MgPt6Al (P4/mmm)

The starting structure is a calculated one from the Alexandria database (agm005756263).

Our DFT code relaxed the cell in r2SCAN, with our DFT code's soft PAW datasets, plane waves to 500 eV, Gaussian smearing of 0.1 eV. A copy was also relaxed with the hybrid HSE06 (our DFT code) and PBEsol (our DFT code).

Computing times, on virtual CPUs of a shared AMD EPYC server
Method | k-points | One run
r2SCAN (our DFT code) | 9×9×5 | 42 s on 1 CPU
PBEsol (our DFT code) | 9×9×5 | 31 s on 1 CPU
OFR2 (VASP) | 9×9×5 | not given
MS2 (VASP) | 9×9×5 | not given
HSE06 (our DFT code) | 7×7×4 | 38 s on 4 CPUs
HSE03+SOC (our DFT code) | 7×7×4 | 74 s on 16 CPUs
One run is the wall time to compute the 8-atom cell from scratch, at fixed geometry with those k-points, plus any analysis of its bands, orbitals and charges, which differs between methods.

The resistivity is only the part that phonons cause in a perfect, ordered crystal, by the Boltzmann equation with harmonic phonons and no thermal expansion. In tests, half of 74 compounds measured 1.1 to 2 times r2SCAN's value, or 1.2 to 2.1 times PBEsol's, in part from their defects. A quarter measured more, carbides often several times as much, and a few about a third less than was computed. Spin-orbit coupling is left out, and can matter with Pt: in tests with Ta, W, Re, Ir and Pt, leaving it out put the resistivity 4 to 36% low. The mean over directions is the inverse of the mean conductivity, and is near a polycrystal's value. HSE06 tends to make a metal's bands too wide and its moments too large, so a GGA is often nearer to measurement.

data_MgPt6Al
_symmetry_space_group_name_H-M 'P4/mmm'
_symmetry_Int_Tables_number 123
_cell_length_a 3.911
_cell_length_b 3.911
_cell_length_c 7.807
_cell_angle_alpha 90
_cell_angle_beta 90
_cell_angle_gamma 90
loop_
_atom_site_label
_atom_site_fract_x
_atom_site_fract_y
_atom_site_fract_z
Mg1 0 0 0
Al1 0 0 0.5
Pt1 0.5 0.5 0
Pt2 0.5 0.5 0.5
Pt3 0 0.5 0.2554

Method | Formation energy (eV/atom) | Volume per atom (Å³) | Resistivity from phonons at 300 K (mean over directions), in μΩ cm | Bulk modulus (GPa)
r2SCAN | −0.674 | 14.93 | 19.1 | n/a
HSE06 | −0.763 | 14.81 | n/a | n/a
PBEsol | −0.639 | 14.74 | 17.3 | 231

It has no band gap in r2SCAN, and the states at the Fermi level are mainly Pt d. It has none in HSE06 or HSE03+SOC either.

At 0 K, r2SCAN finds no imaginary vibration in a supercell of 144 atoms.